Orthorhombic Y3NbO7 from first principles

This crystal was built from La3NbO7 (Cmmm; itself made from La3TaO7 by substitution) by replacing La by Y.

Structure relaxed by PBE in the program Quantum ESPRESSO. Also run on that structure: the hybrid HSE06@PBE (GPAW) and LAK (VASP). Relaxed separately: the machine-learned potential SevenNet-0.

Computing times, on virtual CPUs of a shared server
Method | k-points | One run
PBE (Quantum ESPRESSO) | 4×4×7 | 2.3 min on 4 CPUs
LAK (VASP) | 4×4×7 | not given
HSE06@PBE (GPAW) | 2×2×4 | not given
SevenNet-0 | n/a | under 1 s on 1 CPU
One run is the wall time to compute the 11-atom cell from scratch, at fixed geometry with those k-points, plus any analysis of its bands, orbitals and charges, which differs between methods.

A machine-learned potential finds that this structure, once disturbed, distorts and gains at least 55 meV per atom.

The crystal is orthorhombic (Cmmm). Its primitive cell in extended XYZ format, in Å:
11
Lattice="3.7052 -5.3031 0 3.7052 5.3031 0 0 0 3.8245" pbc="T T T"
O 3.705 0 1.912
O 2.223 -1.353 0
O 5.187 -1.353 0
O 5.187 1.353 0
O 2.223 1.353 0
O 3.705 3.886 1.912
O 3.705 -3.886 1.912
Nb 3.705 0 0
Y 0 0 0
Y 1.853 -2.652 1.912
Y 1.853 2.652 1.912

Nb has 6 O at 1.91 to 2.01 Å.

Property | Method and value
Band gap (eV) | PBE gives 2.73, HSE06@PBE gives 4.66, LAK gives 3.25
Formation energy (eV/atom) | PBE gives −3.310, SevenNet-0 gives −3.273
Volume per atom (Å³) | PBE gives 13.66, SevenNet-0 gives 13.91
Bulk modulus (GPa) | SevenNet-0 gives 150

In PBE the gap is indirect; the valence edge is mainly O p; the conduction edge is mainly Nb d.

At 0 K, SevenNet-0 finds it unstable, with imaginary vibration at the zone centre (down to 173i cm⁻¹).